Relaxed structures from a DFT study of H on N's site in BN (F-43m)

They can include metastable forms, forms that only their symmetry keeps from distorting, and reference structures, such as a clean host or a free molecule. Many lattices were held, and may come from another functional.

A supercell with the defect (32 B, 1 H and 31 N atoms, charge +2), relaxed in r2SCAN:
64
Lattice="0 7.2267 0 -7.2267 0 0 0 0 7.2267" pbc="T T T"
B -3.604 0.006 0.006
B -1.811 1.8 0.001
B -7.22 3.623 0.006
B -5.426 5.415 0.001
H -6.443 0.783 0.783
N -2.709 0.903 0.903
N -4.533 2.693 0.899
N -0.895 2.701 0.906
N -6.323 4.517 0.903
N -2.71 4.517 0.904
N -4.526 6.332 0.906
N -0.893 6.333 0.905
B -1.811 0.001 1.8
B -3.608 1.797 1.797
B -5.429 3.618 1.797
B -1.825 3.631 1.821
B -7.225 5.415 1.8
B -3.596 5.401 1.821
B -0.153 1.949 1.949
B -5.278 7.073 1.949
N -4.533 0.899 2.693
N -0.895 0.906 2.701
N -6.327 2.693 2.693
N -2.718 2.708 2.708
N -4.519 4.509 2.708
N -0.903 4.521 2.711
N -6.32 6.332 2.701
N -2.705 6.323 2.711
B -7.22 0.006 3.623
B -5.429 1.797 3.618
B -1.825 1.821 3.631
B -3.613 3.614 3.614
B -0.017 3.631 3.631
B -5.405 5.401 3.631
B -1.805 5.421 3.619
B -3.596 7.21 3.631
N -6.323 0.903 4.517
N -2.71 0.903 4.517
N -4.519 2.708 4.509
N -0.903 2.711 4.521
N -6.323 4.517 4.517
N -2.709 4.517 4.518
N -4.516 6.323 4.521
N -0.899 6.327 4.515
B -5.426 0.001 5.416
B -7.225 1.8 5.416
B -3.596 1.821 5.401
B -5.405 3.631 5.402
B -1.805 3.618 5.421
B -3.608 5.421 5.421
B -0.007 5.417 5.417
B -1.81 7.219 5.417
N -4.526 0.906 6.332
N -0.893 0.905 6.333
N -6.32 2.701 6.332
N -2.705 2.711 6.324
N -4.516 4.521 6.324
N -0.899 4.515 6.327
N -6.321 6.333 6.333
N -2.711 6.327 6.327
B -5.278 1.949 7.074
B -3.596 3.631 7.21
B -1.81 5.417 7.219
B -0.063 7.163 7.163

A supercell with the defect (108 B, 1 H and 107 N atoms, charge +2), relaxed in r2SCAN:
216
Lattice="0 10.84 0 -10.84 0 0 0 0 10.84" pbc="T T T"
B -7.213 0.006 0.006
B -1.819 1.799 0.001
B -10.834 3.627 0.006
B -1.807 5.422 0
B -9.041 9.021 0.001
B -5.418 9.033 0
H -10.069 0.771 0.778
N -6.323 0.902 0.902
N -2.711 0.903 0.903
N -8.148 2.692 0.896
N -4.518 2.709 0.903
N -0.895 2.7 0.908
N -9.938 4.517 0.902
N -6.326 4.514 0.9
N -2.711 4.517 0.905
N -8.131 6.322 0.903
N -4.517 6.323 0.903
N -0.903 6.323 0.904
N -9.937 8.129 0.903
N -6.323 8.129 0.905
N -2.709 8.131 0.903
N -8.14 9.945 0.908
N -4.517 9.937 0.904
N -0.895 9.945 0.903
B -1.819 0.001 1.799
B -7.216 1.797 1.797
B -3.62 1.807 1.807
B -9.043 3.624 1.797
B -5.421 3.612 1.805
B -1.835 3.64 1.825
B -7.228 5.419 1.805
B -3.618 5.424 1.809
B -0.003 5.428 1.808
B -9.033 7.22 1.807
B -5.416 7.222 1.809
B -1.808 7.227 1.806
B -7.2 9.005 1.825
B -3.613 9.032 1.806
B 0.001 9.021 1.799
B -5.412 10.837 1.808
B -0.159 1.953 1.953
B -8.887 10.681 1.953
N -8.148 0.896 2.692
N -4.518 0.902 2.709
N -0.896 0.907 2.7
N -9.944 2.692 2.692
N -6.333 2.702 2.702
N -2.716 2.713 2.714
N -8.138 4.507 2.702
N -4.521 4.515 2.709
N -0.909 4.52 2.713
N -9.938 6.322 2.709
N -6.325 6.319 2.709
N -2.711 6.325 2.71
N -8.127 8.124 2.714
N -4.515 8.129 2.71
N -0.899 8.134 2.707
N -9.933 9.944 2.7
N -6.32 9.931 2.713
N -2.706 9.941 2.707
B -10.834 0.006 3.627
B -9.043 1.797 3.624
B -5.421 1.805 3.612
B -1.835 1.824 3.64
B -7.23 3.61 3.61
B -3.624 3.62 3.62
B -0.023 3.638 3.638
B -9.035 5.419 3.612
B -5.422 5.418 3.614
B -1.815 5.429 3.62
B -7.22 7.216 3.62
B -3.613 7.227 3.616
B -0.001 7.225 3.613
B -9.016 9.005 3.64
B -5.411 9.025 3.62
B -1.806 9.034 3.612
B -7.202 10.817 3.638
B -3.615 10.839 3.613
N -9.938 0.902 4.517
N -6.326 0.901 4.514
N -2.711 0.905 4.517
N -8.138 2.702 4.507
N -4.521 2.709 4.515
N -0.909 2.713 4.52
N -9.94 4.514 4.514
N -6.328 4.512 4.512
N -2.713 4.518 4.519
N -8.131 6.319 4.515
N -4.518 6.322 4.516
N -0.904 6.326 4.517
N -9.935 8.129 4.517
N -6.322 8.127 4.519
N -2.708 8.132 4.515
N -8.127 9.931 4.52
N -4.515 9.936 4.517
N -0.898 9.942 4.51
B -1.807 0 5.422
B -7.228 1.805 5.419
B -3.618 1.809 5.424
B -0.003 1.808 5.428
B -9.035 3.612 5.419
B -5.422 3.615 5.418
B -1.815 3.62 5.429
B -7.225 5.418 5.418
B -3.616 5.422 5.422
B -0.004 5.424 5.424
B -9.031 7.222 5.424
B -5.418 7.224 5.422
B -1.808 7.228 5.421
B -7.22 9.025 5.429
B -3.612 9.032 5.421
B 0 9.033 5.422
B -9.032 10.837 5.428
B -5.416 10.836 5.424
N -8.131 0.902 6.323
N -4.517 0.903 6.323
N -0.903 0.903 6.323
N -9.938 2.709 6.323
N -6.325 2.709 6.319
N -2.711 2.71 6.325
N -8.131 4.515 6.319
N -4.518 4.516 6.323
N -0.904 4.517 6.326
N -9.937 6.323 6.323
N -6.324 6.323 6.323
N -2.71 6.324 6.324
N -8.13 8.129 6.325
N -4.516 8.13 6.324
N -0.903 8.131 6.322
N -9.937 9.937 6.323
N -6.323 9.936 6.326
N -2.709 9.937 6.322
B -7.226 -0.001 7.225
B -9.033 1.807 7.219
B -5.416 1.809 7.222
B -1.808 1.806 7.227
B -7.22 3.62 7.216
B -3.613 3.616 7.227
B -0.001 3.614 7.225
B -9.031 5.424 7.222
B -5.417 5.423 7.224
B -1.808 5.421 7.228
B -7.224 7.227 7.227
B -3.614 7.226 7.226
B -0.002 7.226 7.225
B -9.034 9.032 7.227
B -5.419 9.032 7.228
B -1.81 9.03 7.223
B -3.615 10.838 7.225
B -0.003 10.837 7.222
N -9.937 0.903 8.129
N -6.323 0.905 8.129
N -2.709 0.903 8.132
N -8.126 2.714 8.124
N -4.515 2.71 8.129
N -0.899 2.707 8.135
N -9.935 4.517 8.129
N -6.322 4.519 8.127
N -2.708 4.515 8.132
N -8.13 6.325 8.129
N -4.516 6.324 8.13
N -0.903 6.322 8.131
N -9.937 8.131 8.132
N -6.325 8.132 8.132
N -2.71 8.13 8.13
N -8.133 9.941 8.135
N -4.518 9.937 8.131
N -0.904 9.936 8.13
B -9.041 0.001 9.021
B -5.418 0 9.033
B -7.2 1.825 9.004
B -3.613 1.806 9.032
B 0.001 1.799 9.021
B -9.015 3.64 9.004
B -5.411 3.621 9.025
B -1.806 3.612 9.034
B -7.219 5.43 9.025
B -3.612 5.421 9.031
B 0 5.422 9.033
B -9.034 7.227 9.032
B -5.419 7.228 9.031
B -1.81 7.223 9.03
B -7.228 9.034 9.034
B -3.617 9.03 9.03
B -0.011 9.021 9.021
B -1.819 10.829 9.021
N -8.14 0.908 9.945
N -4.517 0.903 9.937
N -0.894 0.903 9.946
N -9.932 2.7 9.945
N -6.32 2.713 9.931
N -2.705 2.707 9.941
N -8.127 4.52 9.931
N -4.514 4.517 9.936
N -0.898 4.51 9.942
N -9.937 6.323 9.937
N -6.323 6.326 9.936
N -2.709 6.322 9.938
N -8.133 8.135 9.941
N -4.518 8.131 9.938
N -0.904 8.13 9.936
N -9.937 9.946 9.946
N -6.33 9.942 9.942
N -2.71 9.936 9.936
B -8.884 1.956 10.678
B -5.412 1.808 10.836
B -7.201 3.639 10.817
B -3.615 3.614 10.839
B -9.032 5.428 10.836
B -5.416 5.424 10.836
B -7.226 7.226 10.839
B -3.614 7.226 10.838
B -0.003 7.222 10.837
B -1.819 9.021 10.83
B -3.618 10.837 10.837
B -0.065 10.775 10.776

A supercell with the defect (32 B, 1 H and 31 N atoms, charge +2), relaxed in HSE06 with r2SCAN's correction to the forces for the k-mesh:
64
Lattice="0 7.1949 0 -7.1949 0 0 0 0 7.1949" pbc="T T T"
B -3.588 0.005 0.003
B -7.19 3.606 0.003
H -6.403 0.792 0.791
N -2.7 0.897 0.899
N -4.515 2.68 0.896
N -0.894 2.687 0.9
N -6.298 4.495 0.899
N -2.7 4.494 0.899
N -4.508 6.301 0.9
N -0.892 6.303 0.901
B -1.804 0.001 1.791
B -3.593 1.79 1.788
B -5.405 3.602 1.788
B -1.817 3.613 1.81
B -7.194 5.391 1.791
B -3.582 5.378 1.81
B -0.15 1.938 1.936
B -5.257 7.044 1.936
N -4.515 0.894 2.682
N -0.894 0.898 2.689
N -6.301 2.68 2.682
N -2.708 2.693 2.695
N -4.501 4.487 2.695
N -0.901 4.499 2.698
N -6.297 6.301 2.689
N -2.696 6.293 2.698
B -7.19 0.005 3.605
B -5.405 1.79 3.6
B -1.817 1.812 3.611
B -3.597 3.597 3.596
B -0.016 3.613 3.611
B -5.383 5.378 3.611
B -1.798 5.397 3.6
B -3.582 7.179 3.611
N -6.298 0.897 4.497
N -2.7 0.897 4.496
N -4.501 2.693 4.489
N -0.902 2.696 4.5
N -6.298 4.494 4.496
N -2.7 4.495 4.497
N -4.499 6.293 4.5
N -0.898 6.297 4.495
B -5.402 0.001 5.389
B -7.194 1.793 5.389
B -3.582 1.812 5.376
B -5.383 3.613 5.376
B -1.798 3.602 5.395
B -3.593 5.397 5.395
B -0.008 5.392 5.39
B -1.803 7.187 5.39
N -4.507 0.898 6.302
N -0.892 0.899 6.305
N -6.297 2.687 6.302
N -2.696 2.696 6.295
N -4.499 4.499 6.295
N -0.898 4.493 6.299
N -6.295 6.303 6.305
N -2.702 6.297 6.299
B -5.259 1.936 7.044
B -0.067 7.127 7.125
B -1.804 1.793 7.194
B -3.582 3.613 7.177
B -5.402 5.391 7.194
B -1.803 5.392 7.185
